Crystal record: Ir2NbGe2 (I4/mmm)

This crystal was built from Co2ZrGe2 (I4/mmm) by replacing Zr by Nb, then replacing Co by Ir.

Method
Our DFT code relaxed the cell in r2SCAN, with our DFT code's soft PAW datasets, plane waves to 500 eV, Gaussian smearing of 0.1 eV. That geometry also served for RPA@r2SCAN (VASP). A copy was also relaxed with the hybrid HSE06 (our DFT code) and PBEsol (our DFT code).

Computing times, on virtual CPUs of a shared AMD EPYC server
Method | k-points | One run
r2SCAN (our DFT code) | 10×10×10 | 42 s on 1 CPU
PBEsol (our DFT code) | 10×10×10 | 27 s on 1 CPU
r2SCAN (our DFT code, second run) | 10×10×10 | 96 s on 2 CPUs
HSE06 (our DFT code) | 8×8×8 | 84 s on 4 CPUs
RPA@r2SCAN (VASP) | n/a | not given
One run is the wall time to compute the 5-atom cell from scratch, at fixed geometry with those k-points, plus any analysis of its bands, orbitals and charges, which differs between methods. The RPA's time for a cell covers about twenty starts of its program, on the primitive cell and several k-meshes, which count as one run.

A machine-learned potential finds that this structure, once disturbed, distorts and gains at least 203 meV per atom. The RPA's numerical error is about 5 meV per atom in a crystal with a clear gap and 15 in one without, or at times three times that, so it doesn't resolve smaller differences. HSE06 tends to make a metal's bands too wide and its moments too large, so a GGA is often nearer to measurement. The density of states is a broadened average over interpolated bands, and can be 20% or more from the value at the Fermi level itself.

Structure
The crystal is tetragonal, I4/mmm (No. 139), with a = 3.975 Å, c = 10.210 Å. Its sites are Ir 4d (0, 1/2, 1/4); Ge 4e (0, 0, 0.3853); Nb 2a (0, 0, 0).

Properties
Formation energy (eV/atom): r2SCAN gives −0.108, HSE06 gives −0.213, PBEsol gives −0.097, RPA@r2SCAN gives −0.124
Volume per atom (Å³): r2SCAN gives 16.13, HSE06 gives 15.97, PBEsol gives 15.95
Density of states at E_F (states/eV per atom): r2SCAN gives 0.42, HSE06 gives 0.30, PBEsol gives 0.48
Highest phonon at Γ (cm⁻¹): HSE06 gives 370, PBEsol gives 368

It has no band gap in r2SCAN, and the states at the Fermi level are mainly Nb d and Ir d. It has none in HSE06 either. VdW-DF2 in the program VASP disagrees on the formation energy, giving 0.119 eV/atom.

Stability
At 0 K, PBEsol finds almost no stiffness against one strain, though HSE06 finds no imaginary vibration at the zone centre.